Relaxed structures: CsTlF3

In CsTlF3, a fraction x of the Tl atoms was replaced by In. Every composition used one cell of 10 atoms with 2 of these sites, and the atoms and the lattice relaxed.

CsTlF3 (Fm-3m), unstable to distortion according to a learned potential, relaxed in LDA (GPAW):
{"group": "Fm-3m", "cell": {"a": 9.306}, "sites": [["Cs", "8c", 0.25, 0.25, 0.25], ["F", "24e", 0, 0, 0.2308], ["Tl", "4a", 0, 0, 0], ["Tl", "4b", 0, 0, 0.5]]}

Cs2TlInF6 (Fm-3m), relaxed in LDA (GPAW):
{"group": "Fm-3m", "cell": {"a": 9.205}, "sites": [["Cs", "8c", 0.25, 0.25, 0.25], ["F", "24e", 0, 0, 0.2767], ["In", "4b", 0, 0, 0.5], ["Tl", "4a", 0, 0, 0]]}

CsInF3 (Fm-3m), relaxed in LDA (GPAW):
{"group": "Fm-3m", "cell": {"a": 9.136}, "sites": [["Cs", "8c", 0.25, 0.25, 0.25], ["F", "24e", 0, 0, 0.2259], ["In", "4a", 0, 0, 0], ["In", "4b", 0, 0, 0.5]]}
